Cs3MnO4 (I-42m)

Cs3MnO4 was modelled from Cs3ReO4 (I-42m) by replacing Re by Mn.

HSE06: hybrid DFT (VASP), gave the structure
r2SCAN: meta-GGA DFT (VASP), relaxed for itself
PBEsol+SOC: plane-wave DFT (VASP), at the HSE06 geometry
PBEsol+U: local-orbital DFT (SIESTA; U = 4 eV on Mn 3d), at the HSE06 geometry

Computing times, on virtual CPUs of a shared Intel Xeon server
Method | k-points | One run
HSE06 (VASP) | 3×3×3 | not given
r2SCAN (VASP) | 5×5×5 | not given
PBEsol+SOC (VASP) | 5×5×5 | not given
PBEsol+U (SIESTA) | 5×5×5 | 56 s on 4 CPUs
rSCAN (GPAW) | 5×5×5 | not given
mTASK (VASP) | 5×5×5 | not given
r2SCAN0 (VASP) | 3×3×3 | not given
One run is the wall time to compute the 8-atom cell from scratch, at fixed geometry with those k-points, plus any analysis of its bands, orbitals and charges, which differs between methods. Semilocal runs correct the energies, forces and stresses of HSE06 (VASP) for a coarse k-mesh, and a single run's time leaves them out.

A machine-learned potential finds that this structure, once disturbed, distorts and gains at least 37 meV per atom. The formation energy's elemental references include antiferromagnetic fcc Mn. The HSE06 k-mesh is coarse, which can put its gap about 0.05 eV off. Bulk Cs3MnO4 was computed with parallel spins. At its relaxed geometry under PBEsol, the lower of two antiparallel starts ends within 15 meV per magnetic atom, so the true order is left open.

Tetragonal, I-42m (No. 121), with a = 7.093 Å, c = 7.707 Å
O 8i (0.138, 0.138, 0.374)
Cs 2a (0, 0, 0), 4d (0, 1/2, 1/4)
Mn 2b (0, 0, 1/2)

Property | HSE06 | r2SCAN | PBEsol+SOC | PBEsol+U
Band gap (eV) | 3.63 | 1.94 | 1.16 | 2.00
Formation energy (eV/atom) | −1.524 | −1.830 | n/a | n/a
Spin moment per atom (μB) | 0.25 | 0.25 | 0.25 | 0.25
Volume per atom (Å³) | 24.23 | 24.00 | n/a | n/a
Harmonic-mean electron mass (m_e) | 1.872 | n/a | n/a | n/a

r2SCAN0 typically makes a semiconductor's gap 0.7 eV too wide. The hybrid r2SCAN0 in the program VASP disagrees on the band gap, giving 4.74 eV. PBEsol+DMFT in the program w2dynamics has no result, as its Monte Carlo chains stayed in different states.

At 0 K, the machine-learned potential MACE-MPA-0+D3(BJ) finds it unstable, with imaginary vibration at the zone centre (down to 43i cm⁻¹).